Relaxed structures: SrCu2O2

Biaxial strain was applied to SrCu2O2 in the (001) plane. Positive strain is tensile. Indices refer to the conventional cell of the ordered crystal (I41/amd). The atoms and the rest of the lattice relaxed, so that the only stress is the imposed one.

SrCu2O2 (I41/amd), relaxed in PBE (VASP):
{"group": "I4_1/amd", "origin": 2, "cell": {"a": 5.552, "c": 9.862}, "sites": [["Cu", "8c", 0, 0, 0], ["O", "8e", 0, 0.25, 0.1252], ["Sr", "4b", 0, 0.25, 0.375]]}

SrCu2O2 (I41/amd), -1.6% biaxial strain in the (001) plane, relaxed in PBE (VASP):
{"group": "I4_1/amd", "origin": 2, "cell": {"a": 5.463, "c": 9.977}, "sites": [["Cu", "8c", 0, 0, 0], ["O", "8e", 0, 0.25, 0.1265], ["Sr", "4b", 0, 0.25, 0.375]]}

SrCu2O2 (I41/amd), -0.8% biaxial strain in the (001) plane, relaxed in PBE (VASP):
{"group": "I4_1/amd", "origin": 2, "cell": {"a": 5.507, "c": 9.919}, "sites": [["Cu", "8c", 0, 0, 0], ["O", "8e", 0, 0.25, 0.1258], ["Sr", "4b", 0, 0.25, 0.375]]}

SrCu2O2 (I41/amd), +0.8% biaxial strain in the (001) plane, relaxed in PBE (VASP):
{"group": "I4_1/amd", "origin": 2, "cell": {"a": 5.596, "c": 9.806}, "sites": [["Cu", "8c", 0, 0, 0], ["O", "8e", 0, 0.25, 0.1245], ["Sr", "4b", 0, 0.25, 0.375]]}

SrCu2O2 (I41/amd), +1.6% biaxial strain in the (001) plane, relaxed in PBE (VASP):
{"group": "I4_1/amd", "origin": 2, "cell": {"a": 5.64, "c": 9.751}, "sites": [["Cu", "8c", 0, 0, 0], ["O", "8e", 0, 0.25, 0.1238], ["Sr", "4b", 0, 0.25, 0.375]]}

SrCu2O2 (I41/amd), +1.6% biaxial strain in the (001) plane, other dimensions held, relaxed in PBE (VASP):
{"group": "I4_1/amd", "origin": 2, "cell": {"a": 5.64, "c": 9.862}, "sites": [["Cu", "8c", 0, 0, 0], ["O", "8e", 0, 0.25, 0.1233], ["Sr", "4b", 0, 0.25, 0.375]]}
